Relaxed structures: InAl3As2Sb2

Films of InAl3As2Sb2 with (11-20) faces were cut to different thicknesses. Each has the bulk's composition, and bare surfaces. Indices refer to the conventional cell of the ordered crystal (R3m). The in-plane lattice was held at the bulk's, and all atoms relaxed.

InAl3As2Sb2 (R3m), relaxed in HSE06:
{"group": "R3m", "cell": {"a": 4.266, "c": 41.818}, "sites": [["Al", "3a", 0, 0, 0.2528], ["Al", "3a", 0, 0, 0.4999], ["Al", "3a", 0, 0, 0.7472], ["As", "3a", 0, 0, 0.6885], ["As", "3a", 0, 0, 0.9365], ["In", "3a", 0, 0, 0.9999], ["Sb", "3a", 0, 0, 0.189], ["Sb", "3a", 0, 0, 0.4362]]}

InAl3As2Sb2 (R3m), relaxed in PBEsol:
{"group": "R3m", "cell": {"a": 4.258, "c": 41.707}, "sites": [["Al", "3a", 0, 0, 0.253], ["Al", "3a", 0, 0, 0.4999], ["Al", "3a", 0, 0, 0.7471], ["As", "3a", 0, 0, 0.6884], ["As", "3a", 0, 0, 0.9364], ["In", "3a", 0, 0, 0.9999], ["Sb", "3a", 0, 0, 0.1891], ["Sb", "3a", 0, 0, 0.4362]]}

InAl3As2Sb2 (R3m), relaxed in r2SCAN+D3(BJ)-ATM:
{"group": "R3m", "cell": {"a": 4.252, "c": 41.681}, "sites": [["Al", "3a", 0, 0, 0.2529], ["Al", "3a", 0, 0, 0.4999], ["Al", "3a", 0, 0, 0.7471], ["As", "3a", 0, 0, 0.6885], ["As", "3a", 0, 0, 0.9364], ["In", "3a", 0, 0, 0.9999], ["Sb", "3a", 0, 0, 0.1891], ["Sb", "3a", 0, 0, 0.4362]]}

The (11-20) surface of InAl3As2Sb2 (R3m), 4.3 Å film, relaxed in HSE06:
16
Lattice="14.1552 0.0014 0 -1.2866 7.2768 0 0 0 15.1288" pbc="T T F"
Sb 9.609 0.214 6.14
Sb 5.676 2.136 6.161
As 12.028 5.636 6.217
As 1.878 3.893 6.469
Al 7.197 0.256 7.256
Al 3.281 2.078 7.303
In -0.594 3.837 7.332
Al 9.825 5.604 7.255
In 0.05 0.199 7.796
Al 2.637 5.717 7.826
Al 10.468 1.965 7.873
Al 6.554 3.894 7.873
As 2.521 0.255 8.66
As 12.671 1.998 8.912
Sb 8.966 3.853 8.989
Sb 5.033 5.774 8.968

The (11-20) surface of InAl3As2Sb2 (R3m), 4.3 Å film, relaxed in PBEsol:
16
Lattice="14.118 0 0 -1.2839 7.2617 0 0 0 15.1288" pbc="T T F"
Sb 9.577 0.191 6.128
Sb 5.658 2.12 6.146
As 11.993 5.622 6.215
As 1.871 3.887 6.45
Al 7.182 0.264 7.283
Al 3.275 2.087 7.32
In -0.588 3.838 7.345
Al 9.801 5.592 7.284
In 0.054 0.207 7.784
Al 10.443 1.961 7.845
Al 6.54 3.895 7.846
Al 2.633 5.718 7.809
As 2.513 0.256 8.679
As 12.635 1.991 8.914
Sb 8.935 3.822 9.001
Sb 5.016 5.751 8.983

The (11-20) surface of InAl3As2Sb2 (R3m), 4.3 Å film, relaxed in r2SCAN:
16
Lattice="14.1626 0.0012 0 -1.2874 7.281 0 0 0 15.1288" pbc="T T F"
Sb 9.617 0.218 6.14
Sb 5.679 2.141 6.163
As 12.032 5.635 6.218
As 1.878 3.892 6.483
Al 7.201 0.256 7.249
Al 3.281 2.078 7.302
In -0.595 3.841 7.34
Al 9.831 5.607 7.251
In 0.049 0.201 7.788
Al 2.638 5.719 7.827
Al 10.475 1.967 7.878
Al 6.557 3.896 7.879
As 2.522 0.251 8.646
As 12.676 1.994 8.911
Sb 8.973 3.859 8.989
Sb 5.036 5.782 8.966

The (11-20) surface of InAl3As2Sb2 (R3m), 4.3 Å film, relaxed in r2SCAN+D3(BJ)-ATM:
16
Lattice="14.109 0.0017 0 -1.2822 7.2521 0 0 0 15.1288" pbc="T T F"
Sb 9.58 0.216 6.131
Sb 5.659 2.137 6.153
As 11.987 5.609 6.21
As 1.872 3.881 6.473
Al 7.173 0.257 7.25
Al 3.27 2.073 7.301
In -0.592 3.822 7.341
Al 9.792 5.581 7.251
In 0.049 0.196 7.788
Al 2.629 5.699 7.828
Al 10.433 1.955 7.878
Al 6.532 3.883 7.879
As 2.513 0.255 8.656
As 12.628 1.983 8.919
Sb 8.939 3.842 8.998
Sb 5.018 5.763 8.976

The (11-20) surface of InAl3As2Sb2 (R3m), 6.4 Å film, relaxed in HSE06:
24
Lattice="14.1552 0.0014 0 -1.2866 7.2768 0 0 0 17.2576" pbc="T T F"
Sb 9.73 0.517 6.176
Sb 5.721 2.305 6.189
As 12.182 5.947 6.233
As 1.995 4.054 6.441
Al 7.195 0.229 6.881
In -0.579 3.833 6.873
Al 9.858 5.68 6.882
Al 3.224 2.019 7.035
As 2.53 0.242 8.629
Al 10.265 1.544 8.629
As 12.689 2.073 8.629
Al 6.304 3.349 8.629
Sb 8.957 3.888 8.629
Al 2.393 5.206 8.629
Sb 5.038 5.713 8.629
In 12.74 7.059 8.629
Al 3.224 2.019 10.223
Al 7.195 0.229 10.376
In -0.579 3.833 10.385
Al 9.858 5.68 10.375
As 1.995 4.054 10.817
As 12.182 5.947 11.024
Sb 9.73 0.517 11.081
Sb 5.721 2.305 11.069

The (11-20) surface of InAl3As2Sb2 (R3m), 6.4 Å film, relaxed in PBEsol:
24
Lattice="14.118 0 0 -1.2839 7.2617 0 0 0 17.2576" pbc="T T F"
Sb 9.71 0.527 6.167
Sb 5.707 2.304 6.177
As 12.154 5.946 6.232
As 1.996 4.054 6.429
Al 7.183 0.238 6.908
In -0.574 3.836 6.894
Al 9.833 5.677 6.909
Al 3.219 2.022 7.056
As 2.522 0.228 8.629
Al 10.229 1.511 8.629
As 12.649 2.059 8.629
Al 6.271 3.306 8.629
Sb 8.924 3.86 8.629
Al 2.371 5.175 8.629
Sb 5.018 5.684 8.629
In 12.701 7.031 8.629
Al 3.219 2.022 10.201
Al 7.183 0.238 10.35
Al 9.833 5.677 10.349
In -0.574 3.836 10.363
As 1.996 4.054 10.829
As 12.154 5.946 11.025
Sb 9.71 0.527 11.091
Sb 5.707 2.304 11.08

The (11-20) surface of InAl3As2Sb2 (R3m), 6.4 Å film, relaxed in r2SCAN:
24
Lattice="14.1626 0.0012 0 -1.2874 7.281 0 0 0 17.2576" pbc="T T F"
Sb 9.735 0.518 6.171
Sb 5.722 2.307 6.184
As 12.189 5.948 6.233
As 1.996 4.056 6.444
Al 7.198 0.228 6.87
In -0.579 3.833 6.873
Al 9.865 5.683 6.871
Al 3.223 2.021 7.03
As 2.534 0.247 8.629
Al 10.272 1.545 8.629
As 12.694 2.067 8.629
Al 6.307 3.352 8.629
Sb 8.965 3.895 8.629
Al 2.391 5.212 8.629
Sb 5.041 5.722 8.629
In 12.75 7.058 8.629
Al 3.223 2.021 10.227
Al 7.198 0.228 10.388
In -0.579 3.833 10.384
Al 9.865 5.683 10.386
As 1.996 4.056 10.814
As 12.189 5.948 11.025
Sb 9.735 0.518 11.087
Sb 5.722 2.307 11.074

The (11-20) surface of InAl3As2Sb2 (R3m), 6.4 Å film, relaxed in r2SCAN+D3(BJ)-ATM:
24
Lattice="14.109 0.0017 0 -1.2822 7.2521 0 0 0 17.2576" pbc="T T F"
Sb 9.7 0.52 6.169
Sb 5.701 2.302 6.182
As 12.146 5.929 6.231
As 1.991 4.045 6.443
Al 7.17 0.226 6.87
In -0.577 3.814 6.873
Al 9.827 5.659 6.871
Al 3.21 2.012 7.03
As 2.525 0.246 8.629
Al 10.23 1.534 8.629
As 12.646 2.058 8.629
Al 6.281 3.334 8.629
Sb 8.93 3.878 8.629
Al 2.38 5.192 8.629
Sb 5.022 5.699 8.629
In 12.702 7.026 8.629
Al 3.21 2.012 10.228
Al 7.17 0.226 10.388
In -0.577 3.814 10.385
Al 9.827 5.659 10.387
As 1.991 4.045 10.814
As 12.146 5.929 11.026
Sb 9.7 0.52 11.089
Sb 5.701 2.302 11.076

The (11-20) surface of InAl3As2Sb2 (R3m), 8.5 Å film, relaxed in HSE06:
32
Lattice="14.1552 0.0014 0 -1.2866 7.2768 0 0 0 19.3864" pbc="T T F"
Sb 9.721 0.511 6.112
Sb 5.7 2.299 6.122
As 12.198 5.935 6.174
As 2.001 4.063 6.51
Al 9.896 5.745 6.938
Al 7.213 0.307 6.972
In -0.558 3.895 7.029
Al 3.277 2.08 7.187
Al 6.372 3.478 8.428
Al 10.306 1.645 8.467
In 12.785 7.147 8.462
Al 2.426 5.305 8.595
As 2.549 0.303 8.712
As 12.718 2.122 8.716
Sb 8.999 3.962 8.658
Sb 5.067 5.792 8.706
Sb 9.642 0.324 10.729
Sb 5.71 2.153 10.681
As 1.906 3.941 10.675
As 12.075 5.76 10.671
Al 3.069 1.666 10.791
In 13.429 3.509 10.924
Al 9.663 5.284 10.92
Al 5.729 7.116 10.959
Al 2.634 5.718 12.199
In 0.085 0.256 12.357
Al 10.539 2.106 12.449
Al 6.569 3.945 12.414
As 2.645 0.425 12.876
As 12.841 2.296 13.212
Sb 9.077 4.149 13.274
Sb 5.057 5.937 13.265

The (11-20) surface of InAl3As2Sb2 (R3m), 8.5 Å film, relaxed in PBEsol:
32
Lattice="14.118 0 0 -1.2839 7.2617 0 0 0 19.3864" pbc="T T F"
Sb 9.695 0.513 6.101
Sb 5.684 2.296 6.106
As 12.172 5.931 6.174
As 2 4.057 6.506
Al 7.2 0.325 7.009
Al 9.877 5.747 6.97
In -0.554 3.9 7.063
Al 3.279 2.086 7.222
Al 6.349 3.456 8.417
Al 10.272 1.626 8.461
In 12.75 7.128 8.464
Al 2.41 5.281 8.6
As 2.541 0.289 8.718
As 12.679 2.111 8.727
Sb 8.971 3.944 8.666
Sb 5.049 5.771 8.718
Sb 9.613 0.314 10.72
Sb 5.691 2.14 10.669
As 1.899 3.92 10.668
As 12.037 5.742 10.659
Al 3.052 1.65 10.787
In 13.392 3.497 10.922
Al 9.63 5.257 10.926
Al 5.707 7.087 10.969
Al 2.637 5.717 12.164
In 0.088 0.27 12.324
Al 10.519 2.117 12.417
Al 6.558 3.956 12.377
As 2.642 0.426 12.88
As 12.814 2.3 13.212
Sb 9.053 4.144 13.285
Sb 5.042 5.926 13.28

The (11-20) surface of InAl3As2Sb2 (R3m), 8.5 Å film, relaxed in r2SCAN:
32
Lattice="14.1626 0.0012 0 -1.2874 7.281 0 0 0 19.3864" pbc="T T F"
Sb 9.729 0.516 6.11
Sb 5.701 2.303 6.118
As 12.206 5.939 6.174
As 2.001 4.064 6.518
Al 9.903 5.747 6.92
Al 7.215 0.304 6.952
In -0.561 3.896 7.029
Al 3.272 2.077 7.173
Al 6.374 3.48 8.431
Al 10.314 1.646 8.472
In 12.795 7.148 8.464
Sb 9.005 3.967 8.646
Al 2.425 5.31 8.598
As 2.553 0.306 8.706
As 12.724 2.118 8.714
Sb 5.07 5.799 8.694
Sb 9.649 0.327 10.741
Sb 5.714 2.159 10.693
As 1.91 3.947 10.681
As 12.081 5.759 10.672
Al 3.068 1.669 10.789
In 13.439 3.507 10.922
Al 9.67 5.287 10.915
Al 5.73 7.12 10.956
Al 2.628 5.717 12.213
In 0.083 0.255 12.357
Al 6.571 3.944 12.435
Al 10.547 2.106 12.466
As 2.644 0.423 12.868
As 12.85 2.298 13.213
Sb 9.085 4.156 13.277
Sb 5.057 5.944 13.268

The (11-20) surface of InAl3As2Sb2 (R3m), 8.5 Å film, relaxed in r2SCAN+D3(BJ)-ATM:
32
Lattice="14.109 0.0017 0 -1.2822 7.2521 0 0 0 19.3864" pbc="T T F"
Sb 9.693 0.517 6.109
Sb 5.68 2.296 6.116
As 12.163 5.918 6.173
As 1.995 4.052 6.519
Al 9.866 5.724 6.925
Al 7.187 0.303 6.958
In -0.559 3.878 7.035
Al 3.26 2.069 7.178
Al 6.349 3.464 8.428
Al 10.273 1.637 8.472
In 12.748 7.117 8.464
Al 2.415 5.289 8.599
As 2.545 0.305 8.711
As 12.676 2.109 8.721
Sb 8.97 3.952 8.651
Sb 5.051 5.776 8.701
Sb 9.611 0.326 10.736
Sb 5.692 2.15 10.686
As 1.903 3.931 10.676
As 12.034 5.735 10.665
Al 3.056 1.663 10.788
In 13.389 3.491 10.923
Al 9.632 5.263 10.915
Al 5.708 7.09 10.959
Al 2.619 5.695 12.209
In 0.082 0.252 12.351
Al 6.546 3.929 12.428
Al 10.507 2.098 12.461
As 2.636 0.426 12.868
As 12.804 2.292 13.213
Sb 9.052 4.143 13.277
Sb 5.038 5.922 13.271

The (11-20) surface of InAl3As2Sb2 (R3m), 10.6 Å film, relaxed in HSE06:
40
Lattice="14.1552 0.0014 0 -1.2866 7.2768 0 0 0 21.5153" pbc="T T F"
Sb 9.738 0.556 6.111
Sb 5.701 2.335 6.155
As 12.229 6 6.204
As 2.033 4.094 6.559
Al 7.222 0.325 6.917
Al 9.91 5.778 6.892
In -0.535 3.935 6.978
Al 3.284 2.093 7.213
Al 10.315 1.671 8.484
Al 6.367 3.491 8.483
In 12.796 7.153 8.541
As 12.727 2.132 8.617
Sb 9 3.977 8.576
Sb 5.063 5.8 8.609
As 2.555 0.31 8.736
Al 2.433 5.315 8.669
Sb 9.684 0.39 10.758
Al 3.06 1.706 10.758
Sb 5.712 2.209 10.758
In 13.439 3.518 10.758
As 1.924 3.999 10.758
Al 9.705 5.35 10.758
As 12.129 5.818 10.758
Al 5.776 7.187 10.758
As 2.555 0.31 12.779
Al 2.433 5.315 12.846
As 12.727 2.132 12.898
Sb 9 3.977 12.939
Sb 5.063 5.8 12.906
Al 10.315 1.671 13.031
Al 6.367 3.491 13.032
In 12.796 7.153 12.974
Al 3.284 2.093 14.302
In -0.535 3.935 14.537
Al 7.222 0.325 14.598
Al 9.91 5.778 14.624
As 2.033 4.094 14.956
As 12.229 6 15.311
Sb 9.738 0.556 15.404
Sb 5.701 2.335 15.36

The (11-20) surface of InAl3As2Sb2 (R3m), 10.6 Å film, relaxed in PBEsol:
40
Lattice="14.118 0 0 -1.2839 7.2617 0 0 0 21.5153" pbc="T T F"
Sb 9.719 0.564 6.105
Sb 5.686 2.337 6.149
As 12.205 5.998 6.21
As 2.037 4.09 6.559
Al 9.89 5.78 6.924
Al 7.214 0.345 6.952
In -0.526 3.942 7.012
Al 3.287 2.099 7.251
Al 10.283 1.653 8.484
Al 6.34 3.47 8.484
In 12.758 7.132 8.549
As 12.691 2.123 8.623
Sb 8.97 3.958 8.579
Sb 5.043 5.781 8.61
As 2.545 0.296 8.742
Al 2.417 5.294 8.677
Sb 9.658 0.384 10.758
Al 3.039 1.693 10.758
Sb 5.686 2.199 10.758
In 13.403 3.507 10.758
As 1.917 3.981 10.758
Al 9.676 5.328 10.758
As 12.096 5.802 10.758
Al 5.757 7.166 10.758
As 2.545 0.296 12.773
Al 2.417 5.294 12.838
As 12.691 2.123 12.892
Sb 8.97 3.958 12.937
Sb 5.043 5.781 12.905
Al 10.283 1.653 13.031
Al 6.34 3.47 13.031
In 12.758 7.132 12.966
Al 3.287 2.099 14.264
In -0.526 3.942 14.503
Al 7.214 0.345 14.564
Al 9.89 5.78 14.591
As 2.037 4.09 14.956
As 12.205 5.998 15.305
Sb 9.719 0.564 15.41
Sb 5.686 2.337 15.367

The (11-20) surface of InAl3As2Sb2 (R3m), 10.6 Å film, relaxed in r2SCAN:
40
Lattice="14.1626 0.0012 0 -1.2874 7.281 0 0 0 21.5153" pbc="T T F"
Sb 9.745 0.558 6.104
Sb 5.701 2.336 6.147
As 12.237 6.004 6.204
As 2.032 4.095 6.564
Al 7.224 0.323 6.901
Al 9.918 5.782 6.878
In -0.536 3.937 6.979
Al 3.28 2.091 7.201
Al 10.323 1.672 8.482
Al 6.37 3.494 8.479
In 12.805 7.155 8.543
As 12.733 2.129 8.617
Sb 9.007 3.982 8.568
Sb 5.065 5.806 8.602
As 2.559 0.313 8.733
Al 2.431 5.32 8.669
Sb 9.689 0.39 10.758
Al 3.06 1.708 10.758
Sb 5.715 2.212 10.758
In 13.45 3.517 10.758
As 1.927 4.003 10.758
Al 9.713 5.352 10.758
As 12.135 5.817 10.758
Al 5.778 7.191 10.758
As 2.559 0.313 12.782
Al 2.431 5.32 12.846
As 12.733 2.129 12.899
Sb 9.007 3.982 12.948
Sb 5.065 5.806 12.913
Al 10.323 1.672 13.033
Al 6.37 3.494 13.036
In 12.805 7.155 12.973
Al 3.28 2.091 14.314
In -0.536 3.937 14.536
Al 7.224 0.323 14.614
Al 9.918 5.782 14.637
As 2.032 4.095 14.951
As 12.237 6.004 15.311
Sb 9.745 0.558 15.412
Sb 5.701 2.336 15.368

The (11-20) surface of InAl3As2Sb2 (R3m), 10.6 Å film, relaxed in r2SCAN+D3(BJ)-ATM:
40
Lattice="14.109 0.0017 0 -1.2822 7.2521 0 0 0 21.5153" pbc="T T F"
Sb 9.709 0.561 6.108
Sb 5.68 2.33 6.151
As 12.194 5.985 6.209
As 2.027 4.083 6.569
Al 7.197 0.321 6.909
Al 9.88 5.759 6.885
In -0.535 3.92 6.987
Al 3.269 2.083 7.209
Al 10.282 1.663 8.487
Al 6.344 3.477 8.484
In 12.758 7.124 8.549
As 12.684 2.12 8.624
Sb 8.972 3.967 8.575
Sb 5.045 5.783 8.61
As 2.55 0.311 8.741
Al 2.421 5.299 8.675
Sb 9.652 0.389 10.758
Al 3.047 1.702 10.758
Sb 5.692 2.203 10.758
In 13.4 3.502 10.758
As 1.921 3.987 10.758
Al 9.675 5.33 10.758
As 12.09 5.793 10.758
Al 5.757 7.162 10.758
As 2.55 0.311 12.774
Al 2.421 5.299 12.84
As 12.684 2.12 12.891
Sb 8.972 3.967 12.94
Sb 5.045 5.783 12.905
Al 10.282 1.663 13.028
Al 6.344 3.477 13.031
In 12.758 7.124 12.967
Al 3.269 2.083 14.307
In -0.535 3.92 14.528
Al 7.197 0.321 14.607
Al 9.88 5.759 14.63
As 2.027 4.083 14.946
As 12.194 5.985 15.306
Sb 9.709 0.561 15.408
Sb 5.68 2.33 15.364
